Relaxed structures: InBi

In InBi, a fraction x of the Bi atoms was replaced by Sb. Every composition used one cell of 8 atoms with 4 of these sites, and the atoms and the lattice relaxed.

InBi (P4/nmm), relaxed in LDA (VASP):
{"group": "P4/nmm", "origin": 2, "cell": {"a": 4.843, "c": 4.88}, "sites": [["Bi", "2c", 0.25, 0.25, 0.6044], ["In", "2a", 0.25, 0.75, 0]]}

InBi (P4/nmm), relaxed in BEEF-vdW (VASP):
{"group": "P4/nmm", "origin": 2, "cell": {"a": 5.032, "c": 5.119}, "sites": [["Bi", "2c", 0.25, 0.25, 0.6106], ["In", "2a", 0.25, 0.75, 0]]}

InBi (P4/nmm), relaxed in HSEsol (our DFT code):
{"group": "P4/nmm", "origin": 2, "cell": {"a": 4.85, "c": 4.995}, "sites": [["Bi", "2c", 0.25, 0.25, 0.6226], ["In", "2a", 0.25, 0.75, 0]]}

In4Bi3Sb (I4mm), relaxed in LDA (VASP):
{"group": "I4mm", "cell": {"a": 6.812, "c": 9.742}, "sites": [["Bi", "2a", 0, 0, 0.4483], ["Bi", "4b", 0, 0.5, 0.0543], ["In", "8c", 0.2496, 0.2496, 0.7513], ["Sb", "2a", 0, 0, 0.9378]]}

In4Bi3Sb (I4mm), relaxed in HSE06 (our DFT code):
{"group": "I4mm", "cell": {"a": 6.9, "c": 10.148}, "sites": [["Bi", "2a", 0, 0, 0.4387], ["Bi", "4b", 0, 0.5, 0.0648], ["In", "8c", 0.25, 0.25, 0.7511], ["Sb", "2a", 0, 0, 0.9272]]}

In2BiSb (P4mm), relaxed in LDA (VASP):
{"group": "P4mm", "cell": {"a": 4.793, "c": 4.848}, "sites": [["Bi", "1b", 0.5, 0.5, 0.3888], ["In", "2c", 0, 0.5, 0.9949], ["Sb", "1a", 0, 0, 0.6215]]}

In2BiSb (P4mm), relaxed in BEEF-vdW (VASP):
{"group": "P4mm", "cell": {"a": 4.968, "c": 5.118}, "sites": [["Bi", "1b", 0.5, 0.5, 0.3776], ["In", "2c", 0, 0.5, 0.9949], ["Sb", "1a", 0, 0, 0.6326]]}

In2BiSb (P4mm), relaxed in HSEsol (our DFT code):
{"group": "P4mm", "cell": {"a": 4.809, "c": 4.939}, "sites": [["Bi", "1b", 0.5, 0.5, 0.3735], ["In", "2c", 0, 0.5, 0.9956], ["Sb", "1a", 0, 0, 0.6352]]}

In2BiSb (P4mm), relaxed in HSE06 (our DFT code):
{"group": "P4mm", "cell": {"a": 4.849, "c": 5.069}, "sites": [["Bi", "1b", 0.5, 0.5, 0.3671], ["In", "2c", 0, 0.5, 0.9957], ["Sb", "1a", 0, 0, 0.6415]]}

In4BiSb3 (I4mm), relaxed in LDA (VASP):
{"group": "I4mm", "cell": {"a": 6.754, "c": 9.624}, "sites": [["Bi", "2a", 0, 0, 0.0539], ["In", "8c", 0.2499, 0.2499, 0.7512], ["Sb", "2a", 0, 0, 0.565], ["Sb", "4b", 0, 0.5, 0.4381]]}

In4BiSb3 (I4mm), relaxed in HSE06 (our DFT code):
{"group": "I4mm", "cell": {"a": 6.81, "c": 10.17}, "sites": [["Bi", "2a", 0, 0, 0.0651], ["In", "8c", 0.2498, 0.2498, 0.251], ["Sb", "2a", 0, 0, 0.5768], ["Sb", "4b", 0, 0.5, 0.427]]}

InSb (P4/nmm), relaxed in LDA (VASP):
{"group": "P4/nmm", "origin": 2, "cell": {"a": 4.763, "c": 4.756}, "sites": [["In", "2a", 0.25, 0.75, 0], ["Sb", "2c", 0.25, 0.25, 0.6248]]}

InSb (P4/nmm), relaxed in BEEF-vdW (VASP):
{"group": "P4/nmm", "origin": 2, "cell": {"a": 4.93, "c": 5.043}, "sites": [["In", "2a", 0.25, 0.75, 0], ["Sb", "2c", 0.25, 0.25, 0.6384]]}

InSb (P4/nmm), relaxed in r2SCAN (our DFT code) (doubtful: it relaxed to a cell whose proportions differ from the given one's by over 8%):
{"group": "P4/nmm", "origin": 2, "cell": {"a": 4.809, "c": 5.183}, "sites": [["In", "2a", 0.25, 0.75, 0], ["Sb", "2c", 0.25, 0.25, 0.6598]]}

InSb (P4/nmm), relaxed in HSE06 (our DFT code):
{"group": "P4/nmm", "origin": 2, "cell": {"a": 4.797, "c": 5.041}, "sites": [["In", "2a", 0.25, 0.75, 0], ["Sb", "2c", 0.25, 0.25, 0.6471]]}
